Relaxed structures: PdNiGe

Films of PdNiGe with (010) faces were cut to different thicknesses. Each has the bulk's composition, and bare surfaces. Indices refer to the conventional cell of the ordered crystal (Amm2). On the hexagonal axes of the simpler crystal in which Ni and Pd aren't told apart, (010) is of the type {10-10}. The in-plane lattice was held at the bulk's, and all atoms relaxed.

The (010) surface of PdNiGe (Amm2), 5.5 Å film, relaxed in PBE (VASP):
9
Lattice="6.5414 0 0 0 3.453 0 0 0 17.5009" pbc="T T F"
Pd 4.75 1.727 6.617
Ge 0.044 0 6.887
Ni 2.302 0 7.393
Pd 4.912 0 8.75
Ni 0.686 1.727 8.75
Ge 3.106 1.727 8.75
Ni 2.302 0 10.108
Ge 0.044 0 10.614
Pd 4.75 1.727 10.884

The (010) surface of PdNiGe (Amm2), 11.1 Å film, relaxed in PBE (VASP):
18
Lattice="6.5414 0 0 0 3.453 0 0 0 23.0417" pbc="T T F"
Pd 4.756 1.727 6.635
Ge 0.067 0 6.88
Ni 2.334 0 7.381
Ni 0.715 1.727 8.723
Ge 3.126 1.727 8.717
Pd 4.969 0 8.792
Ni 2.385 0 10.193
Ge 0.052 0 10.578
Pd 4.49 1.727 11.016
Pd 1.219 1.727 12.025
Ge 3.323 0 12.463
Ni 5.656 0 12.849
Pd 1.699 0 14.25
Ni 3.985 1.727 14.319
Ge 6.397 1.727 14.324
Ni 5.605 0 15.661
Ge 3.338 0 16.162
Pd 1.486 1.727 16.407

The (010) surface of PdNiGe (Amm2), 16.6 Å film, relaxed in PBE (VASP):
27
Lattice="6.5414 0 0 0 3.453 0 0 0 28.5825" pbc="T T F"
Pd 4.769 1.727 6.635
Ge 0.08 0 6.878
Ni 2.35 0 7.374
Ni 0.727 1.727 8.717
Ge 3.139 1.727 8.715
Pd 4.986 0 8.792
Ni 2.389 0 10.185
Ge 0.06 0 10.586
Pd 4.492 1.727 11.011
Pd 1.249 1.727 12.038
Ge 3.317 0 12.463
Ni 5.653 0 12.842
Pd 1.7 0 14.291
Ni 3.986 1.727 14.291
Ge 6.384 1.727 14.291
Ni 5.653 0 15.74
Ge 3.317 0 16.12
Pd 1.249 1.727 16.544
Pd 4.492 1.727 17.572
Ge 0.06 0 17.997
Ni 2.389 0 18.398
Pd 4.986 0 19.791
Ni 0.727 1.727 19.866
Ge 3.139 1.727 19.868
Ni 2.35 0 21.208
Ge 0.08 0 21.705
Pd 4.769 1.727 21.948

The (010) surface of PdNiGe (Amm2), 22.2 Å film, relaxed in PBE (VASP):
36
Lattice="6.5414 0 0 0 3.453 0 0 0 34.1233" pbc="T T F"
Pd 4.771 1.727 6.631
Ge 0.083 0 6.874
Ni 2.352 0 7.375
Ni 0.733 1.727 8.719
Ge 3.144 1.727 8.713
Pd 4.99 0 8.789
Ni 2.398 0 10.185
Ge 0.068 0 10.581
Pd 4.502 1.727 11.01
Pd 1.256 1.727 12.036
Ge 3.325 0 12.463
Ni 5.663 0 12.84
Pd 1.707 0 14.29
Ni 3.993 1.727 14.297
Ge 6.391 1.727 14.29
Ni 5.655 0 15.735
Ge 3.32 0 16.125
Pd 1.248 1.727 16.54
Pd 4.519 1.727 17.584
Ge 0.05 0 17.998
Ni 2.385 0 18.388
Pd 4.978 0 19.833
Ni 0.722 1.727 19.826
Ge 3.12 1.727 19.833
Ni 2.392 0 21.283
Ge 0.055 0 21.661
Pd 4.527 1.727 22.087
Pd 1.231 1.727 23.113
Ge 3.339 0 23.542
Ni 5.669 0 23.938
Pd 1.719 0 25.334
Ni 4.004 1.727 25.405
Ge 6.415 1.727 25.411
Ni 5.622 0 26.749
Ge 3.354 0 27.249
Pd 1.501 1.727 27.492
